Relaxed structures: Ge2SSe

One point defect at a time was put into Ge2SSe: Ge vacancy (site 4 of 8); Ge vacancy (site 7 of 8). The perfect cell has 48 atoms. Its lattice was held, and the atoms relaxed.

A neutral Ge vacancy (site 4 of 8) in Ge2SSe (Cm), 48-atom cell, relaxed in PBEsol:
47
Lattice="-5.7607 3.3276 -0.0005 5.7592 3.3251 0.0011 -1.9234 -1.1105 -25.8337" pbc="T T T"
Ge -3.859 2.205 -25.787
Ge -0.022 2.208 -25.786
Ge 3.81 2.2 -25.701
S -0.036 -0.021 -24.078
S 1.979 3.296 -24.089
S -1.916 3.393 -24.09
Ge -1.928 0.979 -22.653
Ge 1.999 1.154 -22.65
Ge -0.118 4.494 -22.653
S 3.862 2.23 -21.142
S -3.83 2.221 -20.981
S 0.006 2.225 -20.98
Ge 0.102 0.059 -19.541
Ge -1.923 3.197 -19.546
Ge 1.806 3.389 -19.546
Se -1.909 1.137 -17.863
Se 1.91 1.102 -17.851
Se 0.029 4.431 -17.863
Ge -3.844 2.226 -16.406
Ge 0.004 2.21 -16.406
S 0.071 0.041 -14.592
S -1.916 3.253 -14.579
S 1.858 3.367 -14.579
Ge -1.922 1.135 -13.313
Ge 1.902 1.098 -13.315
Ge 0.021 4.421 -13.313
Se -3.838 2.218 -11.335
Se 0 2.219 -11.334
Se 3.839 2.217 -11.257
Ge -0.008 -0.004 -9.86
Ge -1.924 3.333 -9.866
Ge 1.923 3.32 -9.866
Se -1.924 1.103 -7.905
Se 1.923 1.111 -7.912
Se -0.008 4.435 -7.905
Ge -3.858 2.22 -6.436
Ge -0.008 2.202 -6.436
Ge 3.84 2.217 -6.435
Se -0.006 -0.004 -4.547
Se -1.921 3.324 -4.52
Se 1.916 3.327 -4.52
Ge -1.934 1.097 -3.033
Ge 1.906 1.1 -3.038
Ge -0.018 4.43 -3.033
S -3.806 2.195 -1.307
S 3.818 2.204 -1.304
S -0.003 2.259 -1.306

A neutral Ge vacancy (site 7 of 8) in Ge2SSe (Cm), 48-atom cell, relaxed in PBEsol:
47
Lattice="-5.7607 3.3276 -0.0005 5.7592 3.3251 0.0011 -1.9234 -1.1105 -25.8337" pbc="T T T"
S 0.004 0.002 -24.054
S -1.934 3.322 -24.047
S 1.908 3.317 -24.046
Ge -1.914 1.107 -22.731
Ge 1.927 1.113 -22.732
Ge 0.001 4.442 -22.73
S -3.844 2.212 -20.943
S -0.008 2.218 -20.942
S 3.831 2.212 -20.946
Ge 0.009 0.005 -19.601
Ge -1.92 3.333 -19.606
Ge 1.925 3.323 -19.606
Se -1.927 1.108 -17.727
Se 1.912 1.104 -17.736
Se -0.005 4.43 -17.726
Ge -3.84 2.222 -16.247
Ge 0.003 2.216 -16.246
Ge 3.839 2.217 -16.166
S -0.049 -0.028 -14.51
S 1.949 3.31 -14.509
S -1.92 3.36 -14.51
Ge -1.919 1.027 -13.119
Ge 1.992 1.15 -13.113
Ge -0.072 4.477 -13.118
Se 3.836 2.215 -11.406
Se -3.846 2.218 -11.272
Se -0.004 2.213 -11.271
Ge 0.053 0.03 -9.733
Ge -1.915 3.255 -9.739
Ge 1.86 3.367 -9.739
Se 1.861 1.074 -8.022
Se -1.925 1.169 -8.021
Se 0.048 4.402 -8.021
Ge -3.845 2.226 -6.58
Ge 0.003 2.21 -6.579
Se 0.016 0.009 -4.633
Se -1.927 3.301 -4.633
Se 1.894 3.333 -4.633
Ge -1.922 1.136 -3.209
Ge 1.896 1.095 -3.204
Ge 0.022 4.421 -3.208
S -3.845 2.214 -1.361
S -0.006 2.216 -1.36
S 3.837 2.215 -1.296
Ge -0.001 -0.001 -0.039
Ge -1.92 3.342 -0.043
Ge 1.933 3.319 -0.043
